Crystal record: Y2InSe (R-3m)

This crystal was derived from Sc2InSe (R-3m) by replacing Sc by Y.

Method
r2SCAN: meta-GGA DFT (our DFT code), gave the structure
PBEsol: plane-wave DFT (our DFT code), relaxed for itself

Computing times, on virtual CPUs of a shared AMD EPYC server
Method | k-points | One run
r2SCAN (our DFT code) | 11×11×11 | 55 s on 1 CPU
PBEsol (our DFT code) | 11×11×11 | 41 s on 1 CPU
r2SCAN+SOC (our DFT code) | 11×11×11 | 92 s on 2 CPUs
MS-PBEl (VASP) | 11×11×11 | not given
HSE06 (our DFT code) | 9×9×9 | 46 s on 8 CPUs
One run is the wall time to compute the 4-atom cell from scratch, at fixed geometry with those k-points, plus any analysis of its bands, orbitals and charges, which differs between methods.

The plasma energy is the unscreened one, from the bands' slopes on the Fermi surface, which was sampled on a fine grid of its own, and not on the k-mesh. It is not the plasmon's energy, which is shifted by transitions between bands. Among metals that have been measured, Drude fits to optical data mostly come within 10% of such values for simple and noble metals. They are up to about 40% lower for transition metals and their compounds, and lower still for strongly correlated ones. The mean over directions is a root mean square. The product ρλ of resistivity and mean free path follows from the Fermi surface alone, which was sampled on a fine grid of its own, and not on the k-mesh. It assumes one mean free path λ for all electrons, and gives neither ρ nor λ by itself. The smaller it is, the less resistivity a thin film's or wire's surfaces add. As a guide to real films it is rough: among metals that have been measured, fits to resistivity against thickness match it for some, and are larger for most, at times tenfold. The mean over directions is a harmonic one.

Structure
The crystal is trigonal (R-3m). Its primitive cell in extended XYZ format, in Å:
4
Lattice="-1.991 3.4486 0 1.991 3.4486 0 -1.991 -1.1495 -7.7612" pbc="T T T"
Y 0 2.299 -2.13
Y -1.991 3.449 -5.631
Se -1.991 1.15 -3.881
In 0 0 0

Properties
Property | Method and value
Formation energy (eV/atom) | r2SCAN gives −1.313, PBEsol gives −1.171
Volume per atom (Å³) | r2SCAN gives 26.64, PBEsol gives 25.61
Drude plasma energy (mean over directions), in eV | r2SCAN gives 3.61, PBEsol gives 3.66
Resistivity times mean free path, ρλ (mean over directions), in 10⁻¹⁶ Ω m² | r2SCAN gives 22.3, PBEsol gives 18.7

It has no band gap in r2SCAN, and the states at the Fermi level are mainly Y d. It has none in HSE06 either.

Stability
At 0 K, PBEsol finds an imaginary vibration in a supercell of 256 atoms, which may only come from too few k-points.